Trigonal NaH6SO6F from first principles

NaH6SO6F was built from NaH6TeO6F (R3) by replacing Te by S.

Method
ABINIT relaxed the cell in PBE, with PseudoDojo v0.4.1 norm-conserving pseudopotentials, a 46 Ha cutoff and 0.02 eV Gaussian smearing. That geometry also served for the hybrid HSEsol (VASP) and r2SCAN (GPAW). A copy was also relaxed with the machine-learned potential SevenNet-0.

Computing times, on virtual CPUs of a shared server
Method | k-points | One run
PBE (ABINIT) | 5×5×5 | 2.3 min on 16 CPUs
r2SCAN (GPAW) | 5×5×5 | not given
HSEsol (VASP) | 3×3×3 | not given
SevenNet-0 | n/a | 1 s on 1 CPU
One run is the wall time to compute the 15-atom cell from scratch, at fixed geometry with those k-points, plus any analysis of its bands, orbitals and charges, which differs between methods.

The formation energy's elemental references include the S8 molecule.

Properties
Property | Method and value
Band gap (eV) | PBE gives 4.44, HSEsol gives 6.44, r2SCAN gives 5.07
Formation energy (eV/atom) | PBE gives −1.115, SevenNet-0 gives −1.160
Volume per atom (Å³) | PBE gives 8.62, SevenNet-0 gives 8.39
Bulk modulus (GPa) | SevenNet-0 gives 46

In PBE the gap is indirect; the valence edge is mainly O p; the conduction edge is mainly O p, S s and O s.

Stability
At 0 K, SevenNet-0 finds no imaginary vibration at the zone centre.

Structure
data_NaH6SO6F
_symmetry_space_group_name_H-M 'R3'
_symmetry_Int_Tables_number 146
_cell_length_a 5.944
_cell_length_b 5.944
_cell_length_c 12.671
_cell_angle_alpha 90
_cell_angle_beta 90
_cell_angle_gamma 120
loop_
_atom_site_label
_atom_site_fract_x
_atom_site_fract_y
_atom_site_fract_z
H1 0.2926 0.1582 0.1327
H2 0.0582 0.4679 0.2564
O1 0.2383 0.2333 0.0754
O2 0.4205 0.1182 0.2583
F1 0 0 0.5642
Na1 0 0 0.375
S1 0 0 0

Na has 1 F at 2.40 and 6 O at 2.38 to 2.68 Å; S has 6 O at 1.68 to 1.70 Å.